Relaxed structures: Sc2ZnS

Superlattices of Sc2ZnS and Sc2ZnSe were built with (001) interfaces. Each has n planes of S and then n of Se, and n was varied. Indices refer to the conventional cell of the ordered crystal (Cmcm). Each stands free: its atoms and lattice relaxed, so the two kinds of layer share one in-plane lattice. The two pure crystals are given unstrained, in the same structure.

Sc4Zn2SeS (Amm2), 1 + 1 superlattice, relaxed in PBEsol (VASP):
{"group": "Amm2", "cell": {"a": 3.85, "b": 3.711, "c": 20.888}, "sites": [["S", "2b", 0.5, 0, 0.8079], ["Sc", "2a", 0, 0, 0.068], ["Sc", "2a", 0, 0, 0.3199], ["Sc", "2b", 0.5, 0, 0.6845], ["Sc", "2b", 0.5, 0, 0.9279], ["Se", "2a", 0, 0, 0.1931], ["Zn", "2a", 0, 0, 0.4591], ["Zn", "2b", 0.5, 0, 0.5396]]}

Sc4Zn2SeS (C2/m), 2 + 2 superlattice, relaxed in PBEsol (VASP):
{"group": "C2/m", "cell": {"a": 20.899, "b": 3.686, "c": 7.737, "beta": 90.23}, "sites": [["S", "4i", 0.1916, 0, 0.8768], ["Sc", "4i", 0.0697, 0, 0.3745], ["Sc", "4i", 0.0706, 0, 0.8774], ["Sc", "4i", 0.1795, 0.5, 0.6421], ["Sc", "4i", 0.1853, 0.5, 0.1111], ["Se", "4i", 0.1935, 0, 0.3751], ["Zn", "4i", 0.0399, 0.5, 0.1257], ["Zn", "4i", 0.04, 0.5, 0.6252]]}

Sc2ZnSe (Cmcm), relaxed in PBEsol (VASP):
{"group": "Cmcm", "cell": {"a": 3.764, "b": 21.073, "c": 3.891}, "sites": [["Sc", "4c", 0, 0.068, 0.75], ["Sc", "4c", 0, 0.322, 0.75], ["Se", "4c", 0, 0.1932, 0.75], ["Zn", "4c", 0, 0.4599, 0.75]]}
